Relaxed structures: WMo3S3Se5

One point defect at a time was put into WMo3S3Se5: S vacancy (site 1 of 3); S vacancy (site 3 of 3). The perfect cell has 36 atoms. Its lattice was held, and the atoms relaxed.

WMo3S3Se5 (P3m1), relaxed in PBE+D3(BJ) (GPAW):
{"group": "P3m1", "cell": {"a": 3.227, "c": 24.945}, "sites": [["Mo", "1a", 0, 0, 0.374], ["Mo", "1b", "1/3", "2/3", 0.1272], ["Mo", "1b", "1/3", "2/3", 0.6215], ["S", "1a", 0, 0, 0.5604], ["S", "1b", "1/3", "2/3", 0.3129], ["S", "1b", "1/3", "2/3", 0.8084], ["Se", "1a", 0, 0, 0.0595], ["Se", "1a", 0, 0, 0.1952], ["Se", "1a", 0, 0, 0.6898], ["Se", "1b", "1/3", "2/3", 0.4424], ["Se", "1b", "1/3", "2/3", 0.9388], ["W", "1a", 0, 0, 0.87]]}

WMo3S3Se5 (P3m1), relaxed in rev-vdW-DF2 (CP2K):
{"group": "P3m1", "cell": {"a": 3.261, "c": 25.658}, "sites": [["Mo", "1a", 0, 0, 0.3743], ["Mo", "1b", "1/3", "2/3", 0.1279], ["Mo", "1b", "1/3", "2/3", 0.6213], ["S", "1a", 0, 0, 0.5618], ["S", "1b", "1/3", "2/3", 0.3148], ["S", "1b", "1/3", "2/3", 0.8095], ["Se", "1a", 0, 0, 0.0616], ["Se", "1a", 0, 0, 0.1943], ["Se", "1a", 0, 0, 0.6882], ["Se", "1b", "1/3", "2/3", 0.4411], ["Se", "1b", "1/3", "2/3", 0.9362], ["W", "1a", 0, 0, 0.8691]]}

A neutral S vacancy (site 1 of 3) in WMo3S3Se5 (P3m1), 36-atom cell, relaxed in PBE+D3(BJ) (GPAW):
{"group": "P31m", "cell": {"a": 5.589, "c": 24.945}, "sites": [["Mo", "1a", 0, 0, 0.1277], ["Mo", "1a", 0, 0, 0.6217], ["Mo", "2b", "1/3", "2/3", 0.1278], ["Mo", "2b", "1/3", "2/3", 0.6216], ["Mo", "3c", 0, 0.3377, 0.3733], ["S", "1a", 0, 0, 0.8086], ["S", "2b", "1/3", "2/3", 0.3122], ["S", "2b", "1/3", "2/3", 0.8086], ["S", "3c", 0, 0.3329, 0.5604], ["Se", "1a", 0, 0, 0.4387], ["Se", "1a", 0, 0, 0.939], ["Se", "2b", "1/3", "2/3", 0.4421], ["Se", "2b", "1/3", "2/3", 0.939], ["Se", "3c", 0, 0.3328, 0.1957], ["Se", "3c", 0, 0.3335, 0.06], ["Se", "3c", 0, 0.3335, 0.6899], ["W", "3c", 0, 0.3333, 0.8702]]}

A neutral S vacancy (site 1 of 3) in WMo3S3Se5 (P3m1), 36-atom cell, relaxed in rev-vdW-DF2 (CP2K):
{"group": "P31m", "cell": {"a": 5.649, "c": 25.658}, "sites": [["Mo", "1a", 0, 0, 0.1286], ["Mo", "1a", 0, 0, 0.6213], ["Mo", "2b", "1/3", "2/3", 0.1287], ["Mo", "2b", "1/3", "2/3", 0.6212], ["Mo", "3c", 0, 0.3397, 0.3737], ["S", "1a", 0, 0, 0.8097], ["S", "2b", "1/3", "2/3", 0.3142], ["S", "2b", "1/3", "2/3", 0.8097], ["S", "3c", 0, 0.333, 0.5617], ["Se", "1a", 0, 0, 0.4372], ["Se", "1a", 0, 0, 0.9364], ["Se", "2b", "1/3", "2/3", 0.4412], ["Se", "2b", "1/3", "2/3", 0.9364], ["Se", "3c", 0, 0.3329, 0.1951], ["Se", "3c", 0, 0.3335, 0.0625], ["Se", "3c", 0, 0.3335, 0.6881], ["W", "3c", 0, 0.3333, 0.8693]]}

A neutral S vacancy (site 3 of 3) in WMo3S3Se5 (P3m1), 36-atom cell, relaxed in PBE+D3(BJ) (GPAW):
{"group": "P31m", "cell": {"a": 5.589, "c": 24.945}, "sites": [["Mo", "1a", 0, 0, 0.3745], ["Mo", "2b", "1/3", "2/3", 0.3746], ["Mo", "3c", 0, 0.6622, 0.6208], ["Mo", "3c", 0, 0.6667, 0.1275], ["S", "2b", "1/3", "2/3", 0.5597], ["S", "3c", 0, 0.6665, 0.3134], ["S", "3c", 0, 0.667, 0.8084], ["Se", "1a", 0, 0, 0.0598], ["Se", "1a", 0, 0, 0.1954], ["Se", "1a", 0, 0, 0.6862], ["Se", "2b", "1/3", "2/3", 0.0598], ["Se", "2b", "1/3", "2/3", 0.1954], ["Se", "2b", "1/3", "2/3", 0.6896], ["Se", "3c", 0, 0.6665, 0.9388], ["Se", "3c", 0, 0.6672, 0.4429], ["W", "1a", 0, 0, 0.87], ["W", "2b", "1/3", "2/3", 0.8699]]}

A neutral S vacancy (site 3 of 3) in WMo3S3Se5 (P3m1), 36-atom cell, relaxed in rev-vdW-DF2 (CP2K):
{"group": "P31m", "cell": {"a": 5.649, "c": 25.658}, "sites": [["Mo", "1a", 0, 0, 0.3745], ["Mo", "2b", "1/3", "2/3", 0.3747], ["Mo", "3c", 0, 0.6601, 0.6206], ["Mo", "3c", 0, 0.6667, 0.1284], ["S", "2b", "1/3", "2/3", 0.5611], ["S", "3c", 0, 0.6665, 0.3151], ["S", "3c", 0, 0.667, 0.8096], ["Se", "1a", 0, 0, 0.0622], ["Se", "1a", 0, 0, 0.1948], ["Se", "1a", 0, 0, 0.684], ["Se", "2b", "1/3", "2/3", 0.0622], ["Se", "2b", "1/3", "2/3", 0.1948], ["Se", "2b", "1/3", "2/3", 0.6881], ["Se", "3c", 0, 0.6666, 0.9363], ["Se", "3c", 0, 0.6672, 0.4415], ["W", "1a", 0, 0, 0.8693], ["W", "2b", "1/3", "2/3", 0.8692]]}
